KAsS2 (R-3m)

This crystal was built from KBiS2 (R-3m) by replacing Bi by As.

Structure relaxed by PBEsol in the program Quantum ESPRESSO. Also run on that structure: r2SCAN+rVV10 (VASP). Relaxed separately: the machine-learned potential PET-OMat-S.

Computing times, on virtual CPUs of a shared server
Method | k-points | One run
PBEsol (Quantum ESPRESSO) | 9×9×9 | 1.8 min on 4 CPUs
r2SCAN+rVV10 (VASP) | 9×9×9 | not given
PET-OMat-S | n/a | under 1 s on 1 CPU
One run is the wall time to compute the 4-atom cell from scratch, at fixed geometry with those k-points, plus any analysis of its bands, orbitals and charges, which differs between methods.

A machine-learned potential finds that this structure, once disturbed, distorts and gains at least 94 meV per atom. The formation energy's elemental references include the S8 molecule. In r2SCAN+rVV10, the valence edge lies off the points of symmetry and was only roughly located, which at times puts the hole mass 10% or more off.

data_KAsS2
_symmetry_space_group_name_H-M 'R-3m'
_symmetry_Int_Tables_number 166
_cell_length_a 3.779
_cell_length_b 3.779
_cell_length_c 21.7
_cell_angle_alpha 90
_cell_angle_beta 90
_cell_angle_gamma 120
loop_
_atom_site_label
_atom_site_fract_x
_atom_site_fract_y
_atom_site_fract_z
S1 0 0 0.2689
K1 0 0 0.5
As1 0 0 0

K has 6 S at 3.11 Å; As has 6 S at 2.59 Å.

At 0 K, PBEsol finds no imaginary vibration at the zone centre, though PET-OMat-S finds it unstable, with imaginary vibration at the zone centre (down to 49i cm⁻¹).

Band gap (eV): PBEsol gives 1.04, r2SCAN+rVV10 gives 1.29
Formation energy (eV/atom): PBEsol gives −0.603, PET-OMat-S gives −0.537
Volume per atom (Å³): PBEsol gives 22.36, PET-OMat-S gives 23.52
Bulk modulus (GPa): PBEsol gives 50, PET-OMat-S gives 46
Harmonic-mean electron mass (m_e): PBEsol gives 0.217, r2SCAN+rVV10 gives 0.237
Harmonic-mean hole mass (m_e): r2SCAN+rVV10 gives 1.14
Shear modulus (GPa): PBEsol gives 32, PET-OMat-S gives 29
Debye temperature from elasticity (K): PBEsol gives 363, PET-OMat-S gives 348

In PBEsol the gap is indirect; the valence edge is mainly S p; the conduction edge is mainly As p and S s.